Trigonal TaNbMo12 from first principles

TaNbMo12 was derived from NbMo6 (R-3; itself made from Mo by substitution) by replacing 50% of the Nb by Ta in an ordered pattern.

Structure relaxed by r2SCAN in our DFT code. Also run on that structure: the hybrid HSE06 (our DFT code). Relaxed separately: PBEsol (our DFT code) and the machine-learned potential PET-OMat-S.

Computing times, on virtual CPUs of a shared Intel Xeon server
Method | k-points | One run
r2SCAN (our DFT code) | 7×7×7 | 3.9 min on 2 CPUs
r2SCAN (VASP) | 7×7×7 | not given
PBEsol (our DFT code) | 7×7×7 | 2.5 min on 2 CPUs
r2SCAN+SOC (our DFT code) | 7×7×7 | 4.5 min on 4 CPUs
HSE06 (our DFT code) | 7×7×7 | 2.5 min on 16 CPUs
PET-OMat-S | n/a | under 1 s on 1 CPU
One run is the wall time to compute the 14-atom cell from scratch, at fixed geometry with those k-points, plus any analysis of its bands, orbitals and charges, which differs between methods.

HSE06 tends to make a metal's bands too wide and its moments too large, so a GGA is often nearer to measurement. The density of states is a broadened average over interpolated bands, and can be 20% or more from the value at the Fermi level itself. The k-mesh alone can make changes of about 3% in the density of states, so its trend here is hardly resolved.

Formation energy (eV/atom): r2SCAN gives −0.055, PBEsol gives −0.054, PET-OMat-S gives −0.048
Volume per atom (Å³): r2SCAN gives 15.93, PBEsol gives 15.60, PET-OMat-S gives 16.10
Bulk modulus (GPa): PBEsol gives 269, PET-OMat-S gives 240
Density of states within 0.4 eV of E_F (states/eV per atom): r2SCAN gives 0.52, HSE06 gives 0.41, PBEsol gives 0.56
Shear modulus (GPa): PBEsol gives 119, PET-OMat-S gives 102
Debye temperature from elasticity (K): PBEsol gives 442, PET-OMat-S gives 410

It has no band gap in r2SCAN, and the states at the Fermi level are mainly Mo d. It has none in HSE06 either.

At 0 K, PBEsol finds no imaginary vibration at the zone centre.

The crystal is trigonal, R-3 (No. 148, hexagonal axes), with a = 11.848 Å, c = 5.503 Å. Its sites are Ta 3a (0, 0, 0); Nb 3b (0, 0, 1/2); Mo 18f (0.1922, 0.2401, 0.166), 18f (0.2394, 0.0477, 0.333).